Relaxed structures: Sc2IrCo

In Sc2IrCo, one Sc atom in 16 was replaced by Mg, Ti or Y. All runs used one cell of 32 atoms, in which the atoms and the lattice relaxed.

Sc2IrCo (P4/mmm), spin-polarized, relaxed in r2SCAN:
{"group": "P4/mmm", "cell": {"a": 4.519, "c": 3.166}, "sites": [["Co", "1a", 0, 0, 0], ["Ir", "1c", 0.5, 0.5, 0], ["Sc", "2e", 0, 0.5, 0.5]]}

Mg substituting for Sc in Sc2IrCo (P4/mmm), 1 in 16, spin-polarized, relaxed in r2SCAN:
{"group": "Immm", "cell": {"a": 9.016, "b": 9.019, "c": 12.636}, "sites": [["Co", "8l", 0, 0.2481, 0.1261], ["Co", "8l", 0, 0.2511, 0.3754], ["Ir", "8m", 0.2492, 0, 0.3748], ["Ir", "8m", 0.2497, 0.5, 0.3752], ["Mg", "2d", 0, 0.5, 0], ["Sc", "2a", 0, 0, 0], ["Sc", "2b", 0, 0.5, 0.5], ["Sc", "2c", 0, 0, 0.5], ["Sc", "4i", 0, 0, 0.2501], ["Sc", "4j", 0, 0.5, 0.2468], ["Sc", "8k", 0.25, 0.25, 0.25], ["Sc", "8n", 0.2461, 0.2524, 0]]}

Mg substituting for Sc in Sc2IrCo (P4/mmm), 1 in 16, spin-polarized, relaxed in PBEsol:
{"group": "Immm", "cell": {"a": 8.851, "b": 8.859, "c": 12.565}, "sites": [["Co", "8l", 0, 0.2473, 0.1267], ["Co", "8l", 0, 0.2508, 0.3754], ["Ir", "8m", 0.2492, 0, 0.3748], ["Ir", "8m", 0.2494, 0.5, 0.3752], ["Mg", "2d", 0, 0.5, 0], ["Sc", "2a", 0, 0, 0], ["Sc", "2b", 0, 0.5, 0.5], ["Sc", "2c", 0, 0, 0.5], ["Sc", "4i", 0, 0, 0.25], ["Sc", "4j", 0, 0.5, 0.2469], ["Sc", "8k", 0.25, 0.25, 0.25], ["Sc", "8n", 0.2457, 0.2523, 0]]}

Ti substituting for Sc in Sc2IrCo (P4/mmm), 1 in 16, spin-polarized, relaxed in r2SCAN (doubtful):
{"group": "Immm", "cell": {"a": 9.007, "b": 9.017, "c": 12.647}, "sites": [["Co", "8l", 0, 0.249, 0.3747], ["Co", "8l", 0, 0.258, 0.1209], ["Ir", "8m", 0.2445, 0.5, 0.1226], ["Ir", "8m", 0.2497, 0, 0.1253], ["Sc", "2a", 0, 0, 0], ["Sc", "2b", 0, 0.5, 0.5], ["Sc", "2c", 0, 0, 0.5], ["Sc", "4i", 0, 0, 0.2499], ["Sc", "4j", 0, 0.5, 0.2499], ["Sc", "8k", 0.25, 0.25, 0.25], ["Sc", "8n", 0.2497, 0.25, 0], ["Ti", "2d", 0, 0.5, 0]]}

Ti substituting for Sc in Sc2IrCo (P4/mmm), 1 in 16, spin-polarized, relaxed in PBEsol:
{"group": "Immm", "cell": {"a": 8.877, "b": 8.884, "c": 12.519}, "sites": [["Co", "8l", 0, 0.2488, 0.3746], ["Co", "8l", 0, 0.2589, 0.1203], ["Ir", "8m", 0.2449, 0.5, 0.1227], ["Ir", "8m", 0.2496, 0, 0.1253], ["Sc", "2a", 0, 0, 0], ["Sc", "2b", 0, 0.5, 0.5], ["Sc", "2c", 0, 0, 0.5], ["Sc", "4i", 0, 0, 0.2502], ["Sc", "4j", 0, 0.5, 0.2499], ["Sc", "8k", 0.25, 0.25, 0.25], ["Sc", "8n", 0.2497, 0.2501, 0], ["Ti", "2d", 0, 0.5, 0]]}

Y substituting for Sc in Sc2IrCo (P4/mmm), 1 in 16, spin-polarized, relaxed in r2SCAN:
{"group": "Immm", "cell": {"a": 9.066, "b": 9.094, "c": 12.726}, "sites": [["Co", "8m", 0.2444, 0.5, 0.1276], ["Co", "8m", 0.2497, 0, 0.1251], ["Ir", "8l", 0, 0.2498, 0.1248], ["Ir", "8l", 0, 0.2551, 0.3727], ["Sc", "2a", 0, 0, 0], ["Sc", "2b", 0, 0.5, 0.5], ["Sc", "2d", 0, 0.5, 0], ["Sc", "4i", 0, 0, 0.2476], ["Sc", "4j", 0, 0.5, 0.2498], ["Sc", "8k", 0.25, 0.25, 0.25], ["Sc", "8n", 0.2483, 0.247, 0], ["Y", "2c", 0, 0, 0.5]]}

Y substituting for Sc in Sc2IrCo (P4/mmm), 1 in 16, spin-polarized, relaxed in PBEsol:
{"group": "Immm", "cell": {"a": 8.912, "b": 8.948, "c": 12.619}, "sites": [["Co", "8m", 0.2446, 0, 0.1277], ["Co", "8m", 0.2496, 0.5, 0.125], ["Ir", "8l", 0, 0.2448, 0.3726], ["Ir", "8l", 0, 0.2502, 0.1247], ["Sc", "2a", 0, 0, 0], ["Sc", "2c", 0, 0, 0.5], ["Sc", "2d", 0, 0.5, 0], ["Sc", "4i", 0, 0, 0.2493], ["Sc", "4j", 0, 0.5, 0.2478], ["Sc", "8k", 0.25, 0.25, 0.25], ["Sc", "8n", 0.2485, 0.2533, 0], ["Y", "2b", 0, 0.5, 0.5]]}
